CdAlGaSe2Te2 (C2)

This crystal was derived from CdInGaSe2Te2 (C2) by replacing In by Al.

Method
r2SCAN: meta-GGA DFT (our DFT code), gave the structure
HSE06: hybrid DFT (our DFT code), at the r2SCAN geometry
PBEsol: plane-wave DFT (our DFT code), relaxed for itself
r2SCAN50+SOC: hybrid DFT (our DFT code), at the r2SCAN geometry

Computing times, on virtual CPUs of a shared AMD EPYC server
Method | k-points | One run
r2SCAN (our DFT code) | 5×5×6 | 1.8 min on 1 CPU
PBEsol (our DFT code) | 5×5×6 | 71 s on 1 CPU
mBJ (VASP) | 5×5×6 | not given
OFR2 (VASP) | 5×5×6 | not given
HSE06 (our DFT code) | 3×3×3 | 66 s on 1 CPU
r2SCAN50+SOC (our DFT code) | 3×3×3 | 5.6 min on 4 CPUs
One run is the wall time to compute the 7-atom cell from scratch, at fixed geometry with those k-points, plus any analysis of its bands, orbitals and charges, which differs between methods.

r2SCAN50 is a global hybrid on r2SCAN. r2SCAN50 typically makes a semiconductor's gap 2.2 eV too wide.

Properties
Property | Method and value
Band gap (eV) | r2SCAN gives 1.96, HSE06 gives 2.31, PBEsol gives 1.41, r2SCAN50+SOC gives 4.37
Formation energy (eV/atom) | r2SCAN gives −0.683, PBEsol gives −0.513
Volume per atom (Å³) | r2SCAN gives 29.56, PBEsol gives 28.49
Mean static permittivity | r2SCAN gives 9.9, PBEsol gives 11.2
Bulk modulus (GPa) | PBEsol gives 34
Harmonic-mean electron mass (m_e) | r2SCAN gives 0.193, PBEsol gives 0.156
Harmonic-mean hole mass (m_e) | r2SCAN gives 0.36, PBEsol gives 0.26
Long-wavelength refractive index | r2SCAN gives 2.62, PBEsol gives 2.88
Shear modulus (GPa) | PBEsol gives 18

In r2SCAN the gap is direct; the valence edge is mainly Te p and Se p.

Stability
At 0 K, r2SCAN finds no imaginary vibration at the zone centre.

Structure
Monoclinic, C2 (No. 5), with a = 8.399 Å, b = 11.272 Å, c = 5.997 Å, β = 133.2°
Ga 2b (0, 0.2629, 1/2)
Se 4c (0.277, 0.8706, 0.016)
Cd 2a (0, 0.0009, 0)
Al 2a (0, 0.4972, 0)
Te 4c (0.281, 0.1428, 0.530)

Al has 2 Se at 2.41 and 2 Te at 2.63 Å; Cd has 2 Se at 2.69 and 2 Te at 2.82 Å; Ga has 2 Se at 2.44 and 2 Te at 2.62 Å.